Crystal record: H8Zn3P2O12 (P21/c)

This crystal was modelled from H8Fe3P2O12 (P21/c) by replacing Fe by Zn.

Method
Structure relaxed by HSE06 in our DFT code. Also run on that structure: PBEsol+U (VASP; U = 3.9 eV on Mn d, U = 5.3 eV on Fe d, U = 4 eV on Co d, U = 6.4 eV on Ni d, U = 7.5 eV on Zn d). Relaxed separately: r2SCAN (our DFT code).

Computing times, on virtual CPUs of a shared AMD EPYC server
Method | k-points | One run
HSE06 (our DFT code) | 2×4×2 | 2.8 min on 2 CPUs
r2SCAN (our DFT code) | 3×5×2 | 72 s on 2 CPUs
PBEsol+U (VASP) | 3×5×2 | not given
r2SCAN+rVV10 (our DFT code) | 3×5×2 | 36 s on 2 CPUs
TPSSh (VASP) | 2×3×1 | not given
One run is the wall time to compute the 50-atom cell from scratch, at fixed geometry with those k-points, plus any analysis of its bands, orbitals and charges, which differs between methods. Semilocal runs correct the energies, forces and stresses of HSE06 (our DFT code) for a coarse k-mesh, and a single run's time leaves them out.

The formation energy's elemental references include orthorhombic P. The HSE06 k-mesh is coarse, which can put its gap about 0.05 eV off.

Structure
data_H8Zn3P2O12
_symmetry_space_group_name_H-M 'P21/c'
_symmetry_Int_Tables_number 14
_cell_length_a 9.398
_cell_length_b 4.697
_cell_length_c 10.467
_cell_angle_alpha 90
_cell_angle_beta 97.42
_cell_angle_gamma 90
loop_
_atom_site_label
_atom_site_fract_x
_atom_site_fract_y
_atom_site_fract_z
H1 0.0509 0.5822 0.1407
H2 0.0841 0.7996 0.2569
H3 0.4086 0.4107 0.3316
H4 0.5587 0.1912 0.0905
O1 0.1939 0.2208 0.0242
O2 0.0933 0.8452 0.4039
O3 0.2897 0.1246 0.3211
O4 0.3459 0.66 0.0245
O5 0.0916 0.7707 0.163
O6 0.5299 0.0814 0.1632
P1 0.2322 0.0201 0.4438
Zn1 0 0 0
Zn2 0.3179 0.961 0.1514

Stability
At 0 K, HSE06 finds no imaginary vibration at the zone centre.

Properties
Band gap (eV): HSE06 gives 5.97, r2SCAN gives 4.68, PBEsol+U gives 4.29
Formation energy (eV/atom): HSE06 gives −1.577, r2SCAN gives −1.616
Volume per atom (Å³): HSE06 gives 9.16, r2SCAN gives 8.66
Harmonic-mean electron mass (m_e): r2SCAN gives 0.438

In HSE06 the gap is indirect. AK13 in the program VASP disagrees on the harmonic-mean electron mass, giving 0.619 m_e.